Ag2HfS2Se (C2/m)

Ag2HfS2Se was modelled from Cu2HfS2Se (C2/m) by replacing Cu by Ag.

PBEsol: plane-wave DFT (GPAW), gave the structure
HSE06: hybrid DFT (VASP), at the PBEsol geometry
PET-OMAD-S: machine-learned potential, relaxed for itself
r2SCAN: meta-GGA DFT (VASP), at the PBEsol geometry

Computing times, on virtual CPUs of a shared Intel Xeon server
Method | k-points | One run
PBEsol (GPAW) | 6×3×6 | 3 min on 8 CPUs
r2SCAN (VASP) | 6×3×6 | not given
HSE06 (VASP) | 3×2×3 | not given
PET-OMAD-S | n/a | under 1 s on 1 CPU
One run is the wall time to compute the 12-atom cell from scratch, at fixed geometry with those k-points, plus any analysis of its bands, orbitals and charges, which differs between methods.

The formation energy's elemental references include the S8 molecule.

Property | Method and value
Band gap (eV) | PBEsol gives 0.92, HSE06 gives 1.81, r2SCAN gives 1.30
Formation energy (eV/atom) | PBEsol gives −0.737, PET-OMAD-S gives −0.735
Volume per atom (Å³) | PBEsol gives 21.71, PET-OMAD-S gives 22.00
Bulk modulus (GPa) | PET-OMAD-S gives 35

In PBEsol the gap is indirect; the valence edge is mainly Se p, Ag d and S p; the conduction edge is mainly Hf d. LMBJ in the program VASP has no result, as it failed a test of convergence.

At 0 K, PET-OMAD-S finds a vibration that is very soft or unstable.

The crystal is monoclinic (C2/m). Its primitive cell in extended XYZ format, in Å:
12
Lattice="0 3.8248 0 -0.4211 0 7.0973 9.5685 -1.9124 0.4836" pbc="T T T"
S 1.601 0 6.261
S 7.547 1.912 1.319
S 7.793 0 4.996
S 1.354 1.912 2.585
Ag 0.432 0 1.324
Ag 8.716 1.912 6.257
Ag 5.592 0 3.942
Ag 3.555 1.912 3.639
Se 4.521 0 1.617
Se 4.626 1.912 5.964
Hf 6.374 0 6.959
Hf 2.774 1.912 0.622